Relaxed structures: La2Pd3ZnGe4

In La2Pd3ZnGe4, one Ge atom in 12 (site 2 of 3) was replaced by Cu, In or Sn. All runs used one cell of 30 atoms, in which the atoms and the lattice relaxed.

La2Pd3ZnGe4 (C222), relaxed in r2SCAN:
{"group": "C222", "cell": {"a": 6.128, "b": 6.148, "c": 10.357}, "sites": [["Ge", "2c", 0, 0.5, 0.5], ["Ge", "2d", 0, 0, 0.5], ["Ge", "4k", 0.25, 0.25, 0.1346], ["La", "4k", 0.25, 0.25, 0.748], ["Pd", "2a", 0, 0, 0], ["Pd", "4k", 0.25, 0.25, 0.3756], ["Zn", "2b", 0, 0.5, 0]]}

La2Pd3ZnGe4 (C222), relaxed in PBEsol:
{"group": "C222", "cell": {"a": 6.072, "b": 6.093, "c": 10.267}, "sites": [["Ge", "2c", 0, 0.5, 0.5], ["Ge", "2d", 0, 0, 0.5], ["Ge", "4k", 0.25, 0.25, 0.1346], ["La", "4k", 0.25, 0.25, 0.7481], ["Pd", "2a", 0, 0, 0], ["Pd", "4k", 0.25, 0.25, 0.3747], ["Zn", "2b", 0, 0.5, 0]]}

Cu substituting for Ge (site 2 of 3) in La2Pd3ZnGe4 (C222), 1 in 12, relaxed in r2SCAN:
{"group": "C222", "cell": {"a": 6.131, "b": 18.302, "c": 10.361}, "sites": [["Cu", "2d", 0, 0, 0.5], ["Ge", "2c", 0, 0.5, 0.5], ["Ge", "4h", 0, 0.161, 0.5], ["Ge", "4h", 0, 0.3322, 0.5], ["Ge", "4k", 0.25, 0.25, 0.1376], ["Ge", "8l", 0.25, 0.0835, 0.8657], ["La", "4k", 0.25, 0.25, 0.7469], ["La", "8l", 0.2497, 0.0831, 0.2516], ["Pd", "2a", 0, 0, 0], ["Pd", "4g", 0, 0.3327, 0], ["Pd", "4k", 0.25, 0.25, 0.3796], ["Pd", "8l", 0.2434, 0.4167, 0.6263], ["Zn", "2b", 0, 0.5, 0], ["Zn", "4g", 0, 0.1677, 0]]}

Cu substituting for Ge (site 2 of 3) in La2Pd3ZnGe4 (C222), 1 in 12, relaxed in PBEsol:
{"group": "C222", "cell": {"a": 6.078, "b": 18.127, "c": 10.272}, "sites": [["Cu", "2d", 0, 0, 0.5], ["Ge", "2c", 0, 0.5, 0.5], ["Ge", "4h", 0, 0.1612, 0.5], ["Ge", "4h", 0, 0.3325, 0.5], ["Ge", "4k", 0.25, 0.25, 0.138], ["Ge", "8l", 0.2497, 0.4163, 0.866], ["La", "4k", 0.25, 0.25, 0.7466], ["La", "8l", 0.249, 0.0829, 0.2518], ["Pd", "2a", 0, 0, 0], ["Pd", "4g", 0, 0.3324, 0], ["Pd", "4k", 0.25, 0.25, 0.3788], ["Pd", "8l", 0.2435, 0.4167, 0.6273], ["Zn", "2b", 0, 0.5, 0], ["Zn", "4g", 0, 0.1678, 0]]}

In substituting for Ge (site 2 of 3) in La2Pd3ZnGe4 (C222), 1 in 12, relaxed in r2SCAN:
{"group": "C222", "cell": {"a": 6.142, "b": 18.389, "c": 10.481}, "sites": [["Ge", "2c", 0, 0.5, 0.5], ["Ge", "4h", 0, 0.1642, 0.5], ["Ge", "4h", 0, 0.3328, 0.5], ["Ge", "4k", 0.25, 0.25, 0.1387], ["Ge", "8l", 0.2496, 0.084, 0.8691], ["In", "2d", 0, 0, 0.5], ["La", "4k", 0.25, 0.25, 0.7466], ["La", "8l", 0.2486, 0.4157, 0.2444], ["Pd", "2a", 0, 0, 0], ["Pd", "4g", 0, 0.3309, 0], ["Pd", "4k", 0.25, 0.25, 0.3785], ["Pd", "8l", 0.2374, 0.4138, 0.6324], ["Zn", "2b", 0, 0.5, 0], ["Zn", "4g", 0, 0.1701, 0]]}

In substituting for Ge (site 2 of 3) in La2Pd3ZnGe4 (C222), 1 in 12, relaxed in PBEsol:
{"group": "C222", "cell": {"a": 6.088, "b": 18.223, "c": 10.389}, "sites": [["Ge", "2c", 0, 0.5, 0.5], ["Ge", "4h", 0, 0.1645, 0.5], ["Ge", "4h", 0, 0.3325, 0.5], ["Ge", "4k", 0.25, 0.25, 0.1384], ["Ge", "8l", 0.2497, 0.0841, 0.869], ["In", "2d", 0, 0, 0.5], ["La", "4k", 0.25, 0.25, 0.7475], ["La", "8l", 0.249, 0.4159, 0.2446], ["Pd", "2a", 0, 0, 0], ["Pd", "4g", 0, 0.331, 0], ["Pd", "4k", 0.25, 0.25, 0.3767], ["Pd", "8l", 0.2372, 0.4136, 0.6331], ["Zn", "2b", 0, 0.5, 0], ["Zn", "4g", 0, 0.1698, 0]]}

Sn substituting for Ge (site 2 of 3) in La2Pd3ZnGe4 (C222), 1 in 12, relaxed in r2SCAN:
{"group": "C222", "cell": {"a": 6.152, "b": 18.423, "c": 10.462}, "sites": [["Ge", "2c", 0, 0.5, 0.5], ["Ge", "4h", 0, 0.1663, 0.5], ["Ge", "4h", 0, 0.3324, 0.5], ["Ge", "4k", 0.25, 0.25, 0.1367], ["Ge", "8l", 0.2498, 0.0839, 0.8686], ["La", "4k", 0.25, 0.25, 0.748], ["La", "8l", 0.2484, 0.4158, 0.2456], ["Pd", "2a", 0, 0, 0], ["Pd", "4g", 0, 0.3316, 0], ["Pd", "4k", 0.25, 0.25, 0.3758], ["Pd", "8l", 0.2398, 0.4137, 0.631], ["Sn", "2d", 0, 0, 0.5], ["Zn", "2b", 0, 0.5, 0], ["Zn", "4g", 0, 0.169, 0]]}

Sn substituting for Ge (site 2 of 3) in La2Pd3ZnGe4 (C222), 1 in 12, relaxed in PBEsol:
{"group": "C222", "cell": {"a": 6.099, "b": 18.256, "c": 10.371}, "sites": [["Ge", "2c", 0, 0.5, 0.5], ["Ge", "4h", 0, 0.1664, 0.5], ["Ge", "4h", 0, 0.3322, 0.5], ["Ge", "4k", 0.25, 0.25, 0.1366], ["Ge", "8l", 0.2498, 0.0839, 0.8686], ["La", "4k", 0.25, 0.25, 0.7484], ["La", "8l", 0.2486, 0.4159, 0.2456], ["Pd", "2a", 0, 0, 0], ["Pd", "4g", 0, 0.3316, 0], ["Pd", "4k", 0.25, 0.25, 0.3747], ["Pd", "8l", 0.2397, 0.4137, 0.6317], ["Sn", "2d", 0, 0, 0.5], ["Zn", "2b", 0, 0.5, 0], ["Zn", "4g", 0, 0.1689, 0]]}
